Relaxed structures: HgZn3S3Se

In HgZn3S3Se, every Zn atom was replaced by Mg or Cd. Each began in the structure of HgZn3S3Se, and the atoms and the lattice relaxed within its symmetry.

HgCd3S3Se (P3m1), held on the lattice of HgZn3S3Se, relaxed in PBEsol (Quantum ESPRESSO):
{"group": "P3m1", "cell": {"a": 3.908, "c": 12.955}, "sites": [["Cd", "1a", 0, 0, 0.257], ["Cd", "1a", 0, 0, 0.7486], ["Cd", "1c", "2/3", "1/3", 0.9895], ["Hg", "1c", "2/3", "1/3", 0.5007], ["S", "1a", 0, 0, 0.5648], ["S", "1c", "2/3", "1/3", 0.3158], ["S", "1c", "2/3", "1/3", 0.807], ["Se", "1a", 0, 0, 0.0666]]}
